Relaxed structures: YScNi2Ga10

Shear strain was applied to YScNi2Ga10 between [100] and [001]. The strain is the decrease of the right angle between them, in hundredths of a radian. Indices refer to the conventional cell of the ordered crystal (Pmmm). On the tetragonal axes of the simpler crystal in which Sc and Y aren't told apart, [001] is of the type <100> and [100] is of the type <100>. Only the atoms relaxed in the strained cells.

YScNi2Ga10 (Pmmm), +1.5% shear strain between [100] and [001], relaxed in LDA (GPAW):
{"group": "P2/m", "cell": {"a": 4.109, "b": 6.555, "c": 8.22, "beta": 90.86}, "sites": [["Ga", "2j", 0.5, 0.2999, 0], ["Ga", "2l", 0.5, 0.3057, 0.5], ["Ga", "2m", 0.4991, 0, 0.2426], ["Ga", "4o", 0.0001, 0.3027, 0.7536], ["Ni", "1b", 0, 0.5, 0], ["Ni", "1f", 0, 0.5, 0.5], ["Sc", "1a", 0, 0, 0], ["Y", "1c", 0, 0, 0.5]]}

YScNi2Ga10 (Pmmm), +3% shear strain between [100] and [001], relaxed in LDA (GPAW):
{"group": "P2/m", "cell": {"a": 4.109, "b": 6.555, "c": 8.221, "beta": 91.72}, "sites": [["Ga", "2j", 0.5, 0.2999, 0], ["Ga", "2l", 0.5, 0.3058, 0.5], ["Ga", "2m", 0.4981, 0, 0.2427], ["Ga", "4o", 0.0001, 0.3028, 0.7536], ["Ni", "1b", 0, 0.5, 0], ["Ni", "1f", 0, 0.5, 0.5], ["Sc", "1a", 0, 0, 0], ["Y", "1c", 0, 0, 0.5]]}

YScNi2Ga10 (Pmmm), +4.5% shear strain between [100] and [001], relaxed in LDA (GPAW):
{"group": "P2/m", "cell": {"a": 4.11, "b": 6.555, "c": 8.222, "beta": 92.58}, "sites": [["Ga", "2j", 0.5, 0.2999, 0], ["Ga", "2l", 0.5, 0.3058, 0.5], ["Ga", "2m", 0.4972, 0, 0.2427], ["Ga", "4o", 0.0001, 0.3028, 0.7536], ["Ni", "1b", 0, 0.5, 0], ["Ni", "1f", 0, 0.5, 0.5], ["Sc", "1a", 0, 0, 0], ["Y", "1c", 0, 0, 0.5]]}
